Triclinic CuGe2O5 from first principles

CuGe2O5 was derived from CdGe2O5 (P-1) by replacing Cd by Cu.

Structure relaxed by r2SCAN in the program VASP. Also run on that structure: the hybrid HSE06 (VASP). Relaxed separately: PBEsol (VASP).

Computing times, on virtual CPUs of a shared Intel Xeon server
Method | k-points | One run
r2SCAN (VASP) | 5×5×4 | 5.8 min on 16 CPUs
PBEsol (VASP) | 5×5×4 | 3.9 min on 6 CPUs
revPBE0 (VASP) | 3×3×2 | 25 min on 16 CPUs
HSE06 (VASP) | 3×3×2 | 24 min on 16 CPUs
One run is the wall time to compute the 16-atom cell from scratch, at fixed geometry with those k-points, plus any analysis of its bands, orbitals and charges, which differs between methods.

Bulk CuGe2O5 was computed with parallel spins. At its relaxed geometry under PBEsol, one antiparallel start ends within 15 meV per magnetic atom, so the true order is left open.

{"space_group": "P-1 (No. 2)", "abc_angstrom": [5.135, 5.361, 6.993], "angles": [104.59, 101.65, 110.45], "sites": [["O", "2i", 0.0098, 0.3621, 0.1555], ["O", "2i", 0.1146, 0.9415, 0.2548], ["O", "2i", 0.3134, 0.366, 0.6205], ["O", "2i", 0.7077, 0.1209, 0.3999], ["O", "2i", 0.3846, 0.1856, 0.0121], ["Ge", "1a", 0, 0, 0], ["Ge", "1b", 0, 0, 0.5], ["Ge", "2i", 0.6923, 0.3179, 0.2301], ["Cu", "2i", 0.3562, 0.7346, 0.2786]]}

At 0 K, the machine-learned potential MACE-MPA-0+D3(BJ) finds no imaginary vibration in a supercell of 64 atoms.

Method | Band gap (eV) | Formation energy (eV/atom) | Spin moment per atom (μB) | Volume per atom (Å³)
r2SCAN | 1.20 | −1.538 | 0.13 | 10.34
HSE06 | 3.52 | n/a | 0.12 | n/a
PBEsol | 0.26 | −1.420 | 0.13 | 10.34

In r2SCAN the valence edge is mainly O p and Cu d; the conduction edge is mainly Cu d. PBEsol+DMFT in the program w2dynamics has no result, as its Monte Carlo chains kept copper's hole in too low an orbital.